Computed properties of Ta2Ti2CN (Pm)

Ta2Ti2CN was modelled from Hf2Ti2CN (Pm; itself made from Ti2N by substitution) by replacing Hf by Ta.

The geometry is from PBE (Quantum ESPRESSO, 50 Ry cutoff) under symmetry constraints. Values from the machine-learned potential MACE-MPA-0 follow a separate relaxation.

Computing times, on virtual CPUs of a shared server
Method | k-points | One run
PBE (Quantum ESPRESSO) | 7×11×7 | 1.8 min on 6 CPUs
MS2 (VASP) | 7×11×7 | not given
MACE-MPA-0 | n/a | under 1 s on 1 CPU
One run is the wall time to compute the 6-atom cell from scratch, at fixed geometry with those k-points, plus any analysis of its bands, orbitals and charges, which differs between methods.

The density of states is a broadened average over interpolated bands, and can be 20% or more from the value at the Fermi level itself. The formation energy's elemental references include diamond-cubic C.

The crystal is monoclinic (Pm). Its primitive cell in POSCAR format:
Ta2Ti2CN
1.0
5.2507 -0.0054 0
0 0 3.0734
0.0075 -4.9146 0
C N Ti Ta
1 1 2 2
Direct
0.5111 0.5 0.5005
0.9876 0 0.0012
0.8329 0.5 0.2375
0.6676 0 0.7411
0.1716 0.5 0.7607
0.3293 0 0.2591

At 0 K, MACE-MPA-0 finds no imaginary vibration in a supercell of 48 atoms.

Property | PBE | MACE-MPA-0
Formation energy (eV/atom) | −0.895 | −0.873
Volume per atom (Å³) | 13.22 | 13.16
Bulk modulus (GPa) | n/a | 214
Density of states at E_F (states/eV per atom) | 0.50 | n/a

It has no band gap in PBE, and the states at the Fermi level are mainly Ti d and Ta d.